Computed properties of Ta2P3 (P-6m2)

This crystal was modelled from Mo2P3 (P-6m2) by replacing Mo by Ta.

r2SCAN: meta-GGA DFT (our DFT code), gave the structure
PBEsol: plane-wave DFT (our DFT code), relaxed for itself

Computing times, on virtual CPUs of a shared AMD EPYC server
Method | k-points | One run
r2SCAN (our DFT code) | 12×12×4 | 37 s on 1 CPU
PBEsol (our DFT code) | 12×12×4 | 20 s on 1 CPU
mBEEF (VASP) | 12×12×4 | not given
r2SCAN+SOC (our DFT code) | 12×12×4 | 69 s on 1 CPU
HSE06 (our DFT code) | 10×10×3 | 52 s on 2 CPUs
HISS+SOC (our DFT code) | 10×10×3 | 2.5 min on 8 CPUs
One run is the wall time to compute the 5-atom cell from scratch, at fixed geometry with those k-points, plus any analysis of its bands, orbitals and charges, which differs between methods.

The formation energy's elemental references include orthorhombic P. The plasma energy is the unscreened one, from the bands' slopes on the Fermi surface, which was sampled on a fine grid of its own, and not on the k-mesh. It is not the plasmon's energy, which is shifted by transitions between bands. Among metals that have been measured, Drude fits to optical data mostly come within 10% of such values for simple and noble metals. They are up to about 40% lower for transition metals and their compounds, and lower still for strongly correlated ones. The mean over directions is a root mean square. Spin-orbit coupling can matter with Ta: in tests on metals with 5d elements, it lowered the plasma energy by 5% typically and 17% at most. The resistivity is only the part that phonons cause in a perfect, ordered crystal, by the Boltzmann equation with harmonic phonons and no thermal expansion. In tests, half of 74 compounds measured 1.1 to 2 times r2SCAN's value, or 1.2 to 2.1 times PBEsol's, in part from their defects. A quarter measured more, carbides often several times as much, and a few about a third less than was computed. Spin-orbit coupling is left out, and can matter with Ta: in tests with Ta, W, Re, Ir and Pt, leaving it out put the resistivity 4 to 36% low. With a mean free path under about 3 nm a real metal's resistivity begins to saturate. That is left out, and may be why PBEsol puts titanium's and vanadium's about 25% high. Vanadium's is 60% high in r2SCAN, which makes its coupling too strong. The mean over directions is the inverse of the mean conductivity, and is near a polycrystal's value.

The crystal is hexagonal (P-6m2). Its primitive cell in POSCAR format:
Ta2P3
1.0
3.3956 0 0
-1.6978 2.9407 0
0 0 8.4728
P Ta
3 2
Direct
0.3333 0.6667 0
0.3333 0.6667 0.3726
0.3333 0.6667 0.6274
0 0 0.1927
0 0 0.8073

Formation energy (eV/atom): r2SCAN gives −0.722, PBEsol gives −0.714
Volume per atom (Å³): r2SCAN gives 16.92, PBEsol gives 16.40
Resistivity from phonons at 300 K (mean over directions), in μΩ cm: r2SCAN gives 105.4, PBEsol gives 53.2
Drude plasma energy (mean over directions), in eV: r2SCAN gives 3.17, PBEsol gives 3.17

It has no band gap in r2SCAN, and the states at the Fermi level are mainly Ta d and P p. It has none in HSE06 or HISS+SOC either.

At 0 K, r2SCAN finds no imaginary vibration in a supercell of 250 atoms.